Relaxed structures: Ti3Al5

A uniaxial stress strained Ti3Al5 along [100]. Positive strain is tensile. The atoms and the rest of the lattice relaxed, so that the only stress is the imposed one.

Ti3Al5 (Pmmm), -2% uniaxial strain along [100], relaxed in PBEsol (GPAW):
{"group": "Pmmm", "cell": {"a": 3.81, "b": 4.029, "c": 8.107}, "sites": [["Al", "1a", 0, 0, 0], ["Al", "1c", 0, 0, 0.5], ["Al", "1h", 0.5, 0.5, 0.5], ["Al", "2s", 0.5, 0, 0.2417], ["Ti", "1f", 0.5, 0.5, 0], ["Ti", "2r", 0, 0.5, 0.2648]]}

Ti3Al5 (Pmmm), -1% uniaxial strain along [100], relaxed in PBEsol (GPAW):
{"group": "Pmmm", "cell": {"a": 3.849, "b": 4.015, "c": 8.082}, "sites": [["Al", "1a", 0, 0, 0], ["Al", "1c", 0, 0, 0.5], ["Al", "1h", 0.5, 0.5, 0.5], ["Al", "2s", 0.5, 0, 0.2416], ["Ti", "1f", 0.5, 0.5, 0], ["Ti", "2r", 0, 0.5, 0.2647]]}

Ti3Al5 (Pmmm), +1% uniaxial strain along [100], relaxed in PBEsol (GPAW):
{"group": "Pmmm", "cell": {"a": 3.927, "b": 3.991, "c": 8.038}, "sites": [["Al", "1a", 0, 0, 0], ["Al", "1c", 0, 0, 0.5], ["Al", "1h", 0.5, 0.5, 0.5], ["Al", "2s", 0.5, 0, 0.2417], ["Ti", "1f", 0.5, 0.5, 0], ["Ti", "2r", 0, 0.5, 0.2645]]}

Ti3Al5 (Pmmm), +2% uniaxial strain along [100], relaxed in PBEsol (GPAW):
{"group": "Pmmm", "cell": {"a": 3.965, "b": 3.981, "c": 8.017}, "sites": [["Al", "1a", 0, 0, 0], ["Al", "1c", 0, 0, 0.5], ["Al", "1h", 0.5, 0.5, 0.5], ["Al", "2s", 0.5, 0, 0.2418], ["Ti", "1f", 0.5, 0.5, 0], ["Ti", "2r", 0, 0.5, 0.2643]]}

Ti3Al5 (Pmmm), +2% uniaxial strain along [100], other dimensions held, relaxed in PBEsol (GPAW):
{"group": "Pmmm", "cell": {"a": 3.965, "b": 4.003, "c": 8.06}, "sites": [["Al", "1a", 0, 0, 0], ["Al", "1c", 0, 0, 0.5], ["Al", "1h", 0.5, 0.5, 0.5], ["Al", "2s", 0.5, 0, 0.2415], ["Ti", "1f", 0.5, 0.5, 0], ["Ti", "2r", 0, 0.5, 0.2645]]}
